Relaxed structures: Ga4Al3NP6

In Ga4Al3NP6, every P atom was replaced by As or Sb. Each began in the structure of Ga4Al3NP6, and the atoms and the lattice relaxed within its symmetry.

Ga4Al3NP6 (R3m), unstable to distortion according to a learned potential, relaxed in PBEsol (VASP):
{"group": "R3m", "cell": {"a": 3.754, "c": 64.704}, "sites": [["Al", "3a", 0, 0, 0.0017], ["Al", "3a", 0, 0, 0.1378], ["Al", "3a", 0, 0, 0.8539], ["Ga", "3a", 0, 0, 0.2856], ["Ga", "3a", 0, 0, 0.4338], ["Ga", "3a", 0, 0, 0.57], ["Ga", "3a", 0, 0, 0.7177], ["N", "3a", 0, 0, 0.4642], ["P", "3a", 0, 0, 0.0382], ["P", "3a", 0, 0, 0.1743], ["P", "3a", 0, 0, 0.322], ["P", "3a", 0, 0, 0.6062], ["P", "3a", 0, 0, 0.754], ["P", "3a", 0, 0, 0.8905]]}

Ga4Al3NAs6 (R3m), unstable to distortion according to a learned potential, relaxed in PBEsol (VASP):
{"group": "R3m", "cell": {"a": 3.894, "c": 67.024}, "sites": [["Al", "3a", 0, 0, 0.1467], ["Al", "3a", 0, 0, 0.8629], ["Al", "3a", 0, 0, 0.9981], ["As", "3a", 0, 0, 0.1101], ["As", "3a", 0, 0, 0.2453], ["As", "3a", 0, 0, 0.3939], ["As", "3a", 0, 0, 0.6778], ["As", "3a", 0, 0, 0.8264], ["As", "3a", 0, 0, 0.9614], ["Ga", "3a", 0, 0, 0.2817], ["Ga", "3a", 0, 0, 0.4304], ["Ga", "3a", 0, 0, 0.5651], ["Ga", "3a", 0, 0, 0.7143], ["N", "3a", 0, 0, 0.5359]]}

Ga4Al3NSb6 (R3m), unstable to distortion according to a learned potential, relaxed in PBEsol (VASP):
{"group": "R3m", "cell": {"a": 4.193, "c": 72.232}, "sites": [["Al", "3a", 0, 0, 0.1475], ["Al", "3a", 0, 0, 0.8645], ["Al", "3a", 0, 0, 0.9976], ["Ga", "3a", 0, 0, 0.2806], ["Ga", "3a", 0, 0, 0.4307], ["Ga", "3a", 0, 0, 0.5631], ["Ga", "3a", 0, 0, 0.7144], ["N", "3a", 0, 0, 0.5364], ["Sb", "3a", 0, 0, 0.1106], ["Sb", "3a", 0, 0, 0.2443], ["Sb", "3a", 0, 0, 0.3942], ["Sb", "3a", 0, 0, 0.6779], ["Sb", "3a", 0, 0, 0.8276], ["Sb", "3a", 0, 0, 0.9607]]}

Ga4Al3NAs6 (R3m), held on the lattice of Ga4Al3NP6, relaxed in r2SCAN (VASP):
{"group": "R3m", "cell": {"a": 3.761, "c": 64.767}, "sites": [["Al", "3a", 0, 0, 0.0019], ["Al", "3a", 0, 0, 0.1372], ["Al", "3a", 0, 0, 0.8533], ["As", "3a", 0, 0, 0.0384], ["As", "3a", 0, 0, 0.1735], ["As", "3a", 0, 0, 0.3221], ["As", "3a", 0, 0, 0.606], ["As", "3a", 0, 0, 0.7546], ["As", "3a", 0, 0, 0.8898], ["Ga", "3a", 0, 0, 0.2857], ["Ga", "3a", 0, 0, 0.4349], ["Ga", "3a", 0, 0, 0.5697], ["Ga", "3a", 0, 0, 0.7183], ["N", "3a", 0, 0, 0.4647]]}

Ga4Al3NAs6 (R3m), held on the lattice of Ga4Al3NP6, relaxed in PBEsol (VASP):
{"group": "R3m", "cell": {"a": 3.754, "c": 64.704}, "sites": [["Al", "3a", 0, 0, 0.002], ["Al", "3a", 0, 0, 0.1369], ["Al", "3a", 0, 0, 0.8532], ["As", "3a", 0, 0, 0.0385], ["As", "3a", 0, 0, 0.1733], ["As", "3a", 0, 0, 0.322], ["As", "3a", 0, 0, 0.6059], ["As", "3a", 0, 0, 0.7547], ["As", "3a", 0, 0, 0.8897], ["Ga", "3a", 0, 0, 0.2857], ["Ga", "3a", 0, 0, 0.4351], ["Ga", "3a", 0, 0, 0.5696], ["Ga", "3a", 0, 0, 0.7184], ["N", "3a", 0, 0, 0.4648]]}
